Relaxed structures: Zn5S4Se

In Zn5S4Se, one Zn atom in 15 (site 3 of 5) was replaced by Ga or Au. All runs used one cell of 30 atoms, in which the atoms and the lattice relaxed.

Zn5S4Se (Cm), relaxed in PBE (GPAW):
{"group": "Cm", "cell": {"a": 6.732, "b": 3.887, "c": 16.062, "beta": 98.03}, "sites": [["S", "2a", 0.0497, 0, 0.1485], ["S", "2a", 0.2815, 0.5, 0.3449], ["S", "2a", 0.3174, 0, 0.9521], ["S", "2a", 0.4183, 0.5, 0.7551], ["Se", "2a", 0.0163, 0.5, 0.5489], ["Zn", "2a", 0.0001, 0, 0.0002], ["Zn", "2a", 0.2323, 0.5, 0.1966], ["Zn", "2a", 0.2677, 0, 0.8035], ["Zn", "2a", 0.3692, 0.5, 0.6074], ["Zn", "2a", 0.4642, 0, 0.393]]}

Ga substituting for Zn (site 3 of 5) in Zn5S4Se (Cm), 1 in 15, spin-polarized, relaxed in PBE (GPAW):
30
Lattice="-5.859 -3.3806 0.001 -5.8608 3.3838 0.002 1.9578 -1.1303 -16.0181" pbc="T T T"
S -5.855 -1.117 -13.664
S -1.936 -1.137 -13.667
S -3.912 2.247 -13.664
Zn -5.853 -3.368 -12.914
Zn -7.821 -0.009 -12.913
Zn -3.886 -0.011 -12.917
S -5.858 -3.293 -10.546
S -7.889 -0.043 -10.545
S -3.822 -0.048 -10.548
Zn -7.808 -2.254 -9.721
Zn -3.903 -2.257 -9.722
Ga -5.853 1.125 -9.686
Se -3.906 -2.254 -7.224
Se -1.954 1.128 -7.224
Se -5.862 1.13 -7.077
Zn -5.859 -3.346 -6.243
Zn -7.843 -0.015 -6.242
Zn -3.88 -0.014 -6.245
S -5.857 -3.369 -3.895
S -7.822 -0.005 -3.894
S -3.898 -0.004 -3.896
Zn -5.859 -1.121 -3.129
Zn -1.948 -1.13 -3.139
Zn -3.911 2.253 -3.129
S -5.861 -1.123 -0.763
S -1.953 -1.127 -0.775
S -3.91 2.256 -0.763
Zn -7.814 0.006 -0.011
Zn -3.903 -0.001 -0.013
Zn -0.004 -0.001 -0.013

Au substituting for Zn (site 3 of 5) in Zn5S4Se (Cm), 1 in 15, relaxed in PBE (GPAW):
30
Lattice="-5.8366 -3.3699 -0.0003 -5.8365 3.3697 -0.0007 1.9442 -1.1225 -16.0069" pbc="T T T"
Zn -5.837 -1.119 -16.004
Zn -1.941 -1.126 -16.005
Zn -3.895 2.245 -16.004
S -1.932 -1.131 -13.65
S -5.838 -1.106 -13.65
S -3.906 2.239 -13.65
Zn -5.838 -3.351 -12.883
Zn -7.799 -0.008 -12.883
Zn -3.877 -0.008 -12.883
S -5.838 -3.261 -10.533
S -7.877 -0.053 -10.533
S -3.799 -0.053 -10.533
Au -5.838 1.124 -9.807
Zn -3.892 -2.246 -9.71
Zn -1.947 1.124 -9.71
Se -3.892 -2.245 -7.214
Se -5.838 1.124 -7.164
Se -1.947 1.123 -7.214
Zn -7.778 0.003 -6.245
Zn -3.899 0.004 -6.244
Zn -0.001 -0.005 -6.244
S -5.836 -3.361 -3.896
S -7.789 -0.005 -3.897
S -3.886 -0.003 -3.895
Zn -5.837 -1.118 -3.123
Zn -1.942 -1.126 -3.131
Zn -3.896 2.244 -3.123
S -5.835 -1.123 -0.761
S -1.942 -1.125 -0.772
S -3.89 2.245 -0.761
